Relaxed structures: GaP

In GaP, one Ga atom in 18 was replaced by Cd or Pb. All runs used one cell of 36 atoms, in which the atoms and the lattice relaxed.

Cd substituting for Ga in GaP (P3m1), 1 in 18, relaxed in PBEsol (VASP):
{"group": "R3m", "cell": {"a": 11.531, "c": 19.007}, "sites": [["Cd", "3a", 0, 0, 0.2786], ["Ga", "3a", 0, 0, 0.6111], ["Ga", "3a", 0, 0, 0.9447], ["Ga", "9b", 0.1083, 0.5542, 0.7766], ["Ga", "9b", 0.1106, 0.5553, 0.4444], ["Ga", "9b", 0.1109, 0.2218, 0.4465], ["Ga", "18c", 0.0012, 0.3338, 0.2775], ["P", "3a", 0, 0, 0.0694], ["P", "3a", 0, 0, 0.409], ["P", "3a", 0, 0, 0.736], ["P", "9b", 0.1004, 0.5502, 0.8993], ["P", "9b", 0.1099, 0.555, 0.2371], ["P", "9b", 0.1105, 0.5552, 0.5693], ["P", "18c", 0.0001, 0.3348, 0.0685]]}

Pb substituting for Ga in GaP (P3m1), 1 in 18, spin-polarized, relaxed in PBEsol (VASP):
{"group": "R3m", "cell": {"a": 11.602, "c": 19.025}, "sites": [["Ga", "3a", 0, 0, 0.6109], ["Ga", "3a", 0, 0, 0.9451], ["Ga", "9b", 0.1073, 0.5537, 0.7748], ["Ga", "9b", 0.1081, 0.554, 0.1133], ["Ga", "9b", 0.111, 0.2221, 0.7778], ["Ga", "18c", 0.0036, 0.3338, 0.6114], ["P", "3a", 0, 0, 0.0706], ["P", "3a", 0, 0, 0.4145], ["P", "3a", 0, 0, 0.736], ["P", "9b", 0.086, 0.543, 0.8975], ["P", "9b", 0.1102, 0.5551, 0.2371], ["P", "9b", 0.1111, 0.2222, 0.9029], ["P", "18c", 0.0016, 0.334, 0.4021], ["Pb", "3a", 0, 0, 0.2755]]}
